Relaxed structures: FeAs2

One point defect at a time was put into FeAs2: Fe vacancy; Fe-on-As antisite; Li interstitial. The perfect cell has 24 atoms. Its lattice was held, and the atoms relaxed.

A neutral Fe vacancy in FeAs2 (Pnnm), 24-atom cell, relaxed in PBE (GPAW):
{"group": "C2/m", "cell": {"a": 10.63, "b": 11.564, "c": 8.017, "beta": 131.53}, "sites": [["As", "4i", 0.0838, 0.5, 0.3535], ["As", "4i", 0.0987, 0, 0.3765], ["As", "8j", 0.0903, 0.2512, 0.3587], ["As", "8j", 0.2225, 0.1181, 0.1357], ["As", "8j", 0.2302, 0.3748, 0.1366], ["Fe", "2b", 0, 0.5, 0], ["Fe", "4g", 0, 0.2553, 0], ["Fe", "4h", 0, 0.1246, 0.5], ["Fe", "4h", 0, 0.3774, 0.5]]}

A neutral Fe-on-As antisite in FeAs2 (Pnnm), 24-atom cell, spin-polarized, relaxed in PBE (GPAW):
24
Lattice="-5.3152 0 -5.7822 5.3152 0 -5.7822 5.3152 -6.0017 0" pbc="T T T"
As 3.619 -5.172 -10.121
Fe 2.654 -3.012 -10.113
As 1.719 -0.842 -10.11
As 4.369 -2.167 -8.667
Fe 0.007 -0.009 -8.682
As 0.935 -3.84 -8.576
As 3.609 -5.168 -7.219
Fe 2.672 -3.002 -7.247
As 1.709 -0.841 -7.228
Fe 0.03 -5.984 -5.782
Fe 5.32 -5.999 -5.782
Fe 0.88 -3.757 -5.782
As 6.271 -3.826 -5.782
As -0.983 -2.174 -5.782
As 4.361 -2.174 -5.782
As 3.609 -5.168 -4.346
Fe 2.672 -3.002 -4.317
As 1.709 -0.841 -4.336
As 0.935 -3.84 -2.988
As 4.369 -2.167 -2.898
Fe 0.007 -0.009 -2.883
Fe 2.654 -3.012 -1.451
As 1.719 -0.842 -1.455
As 3.619 -5.172 -1.443

A neutral Li interstitial in FeAs2 (Pnnm), 24-atom cell, spin-polarized, relaxed in PBE (GPAW):
25
Lattice="-5.3152 0 -5.7822 5.3152 0 -5.7822 5.3152 -6.0017 0" pbc="T T T"
As 3.597 -5.162 -10.119
Fe 2.647 -3.018 -10.119
As 1.578 -0.946 -10.119
Fe 5.306 -5.969 -8.66
As 4.359 -2.156 -8.689
As 1.082 -3.851 -8.53
As 3.62 -5.126 -7.204
Fe 2.678 -2.958 -7.158
As 1.712 -0.795 -7.215
As 6.397 -3.851 -5.926
Fe -0.009 -5.969 -5.796
Fe 5.31 -5.983 -5.772
As 0.948 -3.808 -5.753
As -0.956 -2.156 -5.766
As 4.354 -2.082 -5.838
As 3.436 -5.364 -4.337
Li 4.908 -3.79 -4.337
Fe 2.648 -2.995 -4.337
As 1.707 -0.83 -4.337
Fe 5.31 -5.983 -2.902
As 0.948 -3.808 -2.92
As 4.354 -2.082 -2.835
As 3.62 -5.126 -1.47
Fe 2.678 -2.958 -1.515
As 1.712 -0.795 -1.458
